Relaxed structures: PtPd3Ge2Si2

Shear strain was applied to PtPd3Ge2Si2 between [100] and [010]. The strain is the decrease of the right angle between them, in hundredths of a radian. Indices refer to the conventional cell of the ordered crystal (Pm). Only the atoms relaxed in the strained cells.

PtPd3Ge2Si2 (Pm), +1.12% shear strain between [100] and [010], relaxed in PBEsol (VASP):
8
Lattice="5.6195 0.0315 0 -0.0199 -3.5612 0 0.0251 0.0001 -6.1096" pbc="T T T"
Ge 1.804 -1.768 -5.607
Pd 0.021 0 -4.981
Pd 2.838 0.016 -4.202
Ge 4.627 -1.753 -3.548
Si 1.064 0.006 -2.551
Pt 2.78 -1.765 -1.875
Pd 5.58 -1.748 -1.171
Si 3.825 0.018 -0.505

PtPd3Ge2Si2 (Pm), +2.25% shear strain between [100] and [010], relaxed in PBEsol (VASP):
8
Lattice="5.6195 0.0632 0 -0.0401 -3.5612 0 0.0251 0.0003 -6.1096" pbc="T T T"
Ge 1.794 -1.755 -5.607
Pd 0.02 -0.001 -4.981
Pd 2.837 0.032 -4.201
Ge 4.618 -1.726 -3.547
Si 1.063 0.012 -2.552
Pt 2.771 -1.75 -1.875
Pd 5.571 -1.715 -1.171
Si 3.824 0.035 -0.505

PtPd3Ge2Si2 (Pm), +3.38% shear strain between [100] and [010], relaxed in PBEsol (VASP):
8
Lattice="5.6195 0.095 0 -0.0602 -3.5612 0 0.0251 0.0004 -6.1096" pbc="T T T"
Ge 1.786 -1.742 -5.608
Pd 5.638 0.094 -4.982
Pd 2.776 -3.513 -4.201
Ge 4.609 -1.698 -3.546
Si 1.062 0.017 -2.553
Pt 2.762 -1.734 -1.875
Pd 5.562 -1.683 -1.17
Si 3.822 0.052 -0.504
